Relaxed structures: CaBr2

The outermost plane of Ca on both faces of a (001) film of CaBr2 was replaced by Sr, Sn or Pb. The film has 15 atoms in its cell. They relaxed, at the in-plane lattice that an earlier step gave it.

A (001) film of CaBr2, about 11 Å thick, relaxed in PBE:
15
Lattice="6.8674 0 0 0 6.8674 0 0 0 21.7908" pbc="T T F"
Br 5.402 1.466 6.432
Br 1.466 5.402 6.432
Ca 3.434 3.434 6.81
Ca 0 0 8.543
Br 2.044 2.044 8.782
Br 4.823 4.823 8.782
Br 5.533 1.334 10.895
Ca 3.434 3.434 10.895
Br 1.334 5.533 10.895
Br 2.044 2.044 13.009
Br 4.823 4.823 13.009
Ca 0 0 13.248
Ca 3.434 3.434 14.981
Br 5.402 1.466 15.359
Br 1.466 5.402 15.359

A (001) film of CaBr2, about 11 Å thick, with Sr for the outermost Ca, relaxed in PBE:
15
Lattice="6.8674 0 0 0 6.8674 0 0 0 21.9278" pbc="T T F"
Br 5.51 1.358 6.4
Br 1.358 5.51 6.4
Sr 3.434 3.434 6.688
Ca 0 0 8.624
Br 2.039 2.039 8.858
Br 4.829 4.829 8.858
Br 5.527 1.341 10.964
Ca 3.434 3.434 10.964
Br 1.341 5.527 10.964
Br 2.039 2.039 13.07
Br 4.829 4.829 13.07
Ca 0 0 13.304
Sr 3.434 3.434 15.239
Br 5.51 1.358 15.528
Br 1.358 5.51 15.528

A (001) film of CaBr2, about 11 Å thick, with Sn for the outermost Ca, relaxed in PBE:
15
Lattice="6.8674 0 0 0 6.8674 0 0 0 21.9278" pbc="T T F"
Br 5.475 1.392 6.625
Br 1.392 5.475 6.625
Sn 3.434 3.434 6.676
Ca 0 0 8.657
Br 2.107 2.107 8.76
Br 4.76 4.76 8.76
Br 5.53 1.338 10.964
Ca 3.434 3.434 10.964
Br 1.338 5.53 10.964
Br 2.107 2.107 13.168
Br 4.76 4.76 13.168
Ca 0 0 13.27
Br 5.475 1.392 15.303
Sn 3.434 3.434 15.252
Br 1.392 5.475 15.303

A (001) film of CaBr2, about 11 Å thick, with Pb for the outermost Ca, relaxed in PBE:
15
Lattice="6.8674 0 0 0 6.8674 0 0 0 21.9278" pbc="T T F"
Br 5.516 1.351 6.538
Br 1.351 5.516 6.538
Pb 3.434 3.434 6.646
Ca 0 0 8.645
Br 2.085 2.085 8.794
Br 4.782 4.782 8.794
Br 5.529 1.338 10.964
Ca 3.434 3.434 10.964
Br 1.338 5.529 10.964
Br 2.085 2.085 13.133
Br 4.782 4.782 13.133
Ca 0 0 13.282
Pb 3.434 3.434 15.281
Br 5.516 1.351 15.39
Br 1.351 5.516 15.39
